Relaxed structures: H2NiO2

In H2NiO2, every Ni atom was replaced by Mn, Fe, Co or Pt. Each began in the structure of H2NiO2, and the atoms and the lattice relaxed within its symmetry.

H2NiO2 (P-3m1), spin-polarized, relaxed in rev-vdW-DF2 (VASP):
{"group": "P-3m1", "cell": {"a": 3.143, "c": 4.445}, "sites": [["H", "2d", "1/3", "2/3", 0.5551], ["Ni", "1a", 0, 0, 0], ["O", "2d", "1/3", "2/3", 0.7756]]}

H2NiO2 (P-3m1), spin-polarized, relaxed in LDA (SIESTA):
{"group": "P-3m1", "cell": {"a": 3.066, "c": 4.184}, "sites": [["H", "2d", "1/3", "2/3", 0.5282], ["Ni", "1a", 0, 0, 0], ["O", "2d", "1/3", "2/3", 0.7655]]}

H2MnO2 (P-3m1), spin-polarized, not the ground state, relaxed in rev-vdW-DF2 (VASP):
{"group": "P-3m1", "cell": {"a": 3.324, "c": 4.617}, "sites": [["H", "2d", "1/3", "2/3", 0.556], ["Mn", "1a", 0, 0, 0], ["O", "2d", "1/3", "2/3", 0.7682]]}

H2FeO2 (P-3m1), spin-polarized, relaxed in rev-vdW-DF2 (VASP):
{"group": "P-3m1", "cell": {"a": 3.167, "c": 4.619}, "sites": [["Fe", "1a", 0, 0, 0], ["H", "2d", "1/3", "2/3", 0.5516], ["O", "2d", "1/3", "2/3", 0.7636]]}

H2CoO2 (P-3m1), spin-polarized, relaxed in rev-vdW-DF2 (VASP):
{"group": "P-3m1", "cell": {"a": 3.118, "c": 4.583}, "sites": [["Co", "1a", 0, 0, 0], ["H", "2d", "1/3", "2/3", 0.5537], ["O", "2d", "1/3", "2/3", 0.7674]]}

H2PtO2 (P-3m1), unstable to distortion according to a learned potential, relaxed in rev-vdW-DF2 (VASP):
{"group": "P-3m1", "cell": {"a": 3.663, "c": 3.818}, "sites": [["H", "2d", "1/3", "2/3", 0.538], ["O", "2d", "1/3", "2/3", 0.7978], ["Pt", "1a", 0, 0, 0]]}

H2PtO2 (P-3m1), unstable to distortion according to a learned potential, relaxed in LDA+U (GPAW):
{"group": "P-3m1", "cell": {"a": 3.587, "c": 3.693}, "sites": [["H", "2d", "1/3", "2/3", 0.5272], ["O", "2d", "1/3", "2/3", 0.797], ["Pt", "1a", 0, 0, 0]]}

H2PtO2 (P-3m1), unstable to distortion according to a learned potential, relaxed in LDA (SIESTA):
{"group": "P-3m1", "cell": {"a": 3.595, "c": 3.602}, "sites": [["H", "2d", "1/3", "2/3", 0.5125], ["O", "2d", "1/3", "2/3", 0.7917], ["Pt", "1a", 0, 0, 0]]}

H2PtO2 (P-3m1), held on the lattice of H2NiO2, relaxed in rev-vdW-DF2 (VASP):
{"group": "P-3m1", "cell": {"a": 3.143, "c": 4.445}, "sites": [["H", "2d", "1/3", "2/3", 0.4993], ["O", "2d", "1/3", "2/3", 0.7242], ["Pt", "1a", 0, 0, 0]]}
